Trigonal Ba3CaSn2O9 from first principles

The starting structure is a calculated one from the Alexandria database (agm004672521).

We optimised the atoms and lattice with plane-wave r2SCAN in VASP, keeping the symmetry. For comparison we relaxed it with the machine-learned potential MACE-MPA-0 and vdW-DF2 (VASP).

Computing times, on virtual CPUs of a shared Intel Xeon server
Method | k-points | One run
r2SCAN (VASP) | 7×7×5 | 2.4 min on 8 CPUs
vdW-DF2 (VASP) | 7×7×5 | 3 min on 12 CPUs
MS2 (VASP) | 7×7×5 | 12 min on 2 CPUs
MACE-MPA-0 | n/a | under 1 s on 1 CPU
One run is the wall time to compute the 15-atom cell from scratch, at fixed geometry with those k-points, plus any analysis of its bands, orbitals and charges, which differs between methods.

vdW-DF2 is the second nonlocal van der Waals functional, made for molecules. The density of states is a broadened average over interpolated bands, and can be 20% or more from the value at the Fermi level itself.

The crystal is trigonal (P-3m1). Its primitive cell in fractional coordinates:
a, b, c = 5.97, 5.97, 7.421 Å; α, β, γ = 90°, 90°, 120°
O 0.5 0 0
O 0 0.5 0
O 0.5 0.5 0
O 0.1746 0.8254 0.6815
O 0.8254 0.1746 0.3185
O 0.1746 0.3492 0.6815
O 0.8254 0.6508 0.3185
O 0.6508 0.8254 0.6815
O 0.3492 0.1746 0.3185
Ca 0 0 0.5
Sn 0.3333 0.6667 0.8424
Sn 0.6667 0.3333 0.1576
Ba 0 0 0
Ba 0.3333 0.6667 0.3409
Ba 0.6667 0.3333 0.6591

At 0 K, MACE-MPA-0 finds it unstable, with imaginary vibration in a supercell of 60 atoms (down to 44i cm⁻¹).

Property | Method and value
Formation energy (eV/atom) | r2SCAN gives −2.400, MACE-MPA-0 gives −2.290, vdW-DF2 gives −2.466
Volume per atom (Å³) | r2SCAN gives 15.27, MACE-MPA-0 gives 15.77, vdW-DF2 gives 16.46
Bulk modulus (GPa) | MACE-MPA-0 gives 100
Density of states within 0.4 eV of E_F (states/eV per atom) | r2SCAN gives 0.82, vdW-DF2 gives 0.90

It has no band gap in r2SCAN, and the states at the Fermi level are mainly O p. The hybrid HSE06 in the program VASP has no result, as it failed a test of convergence.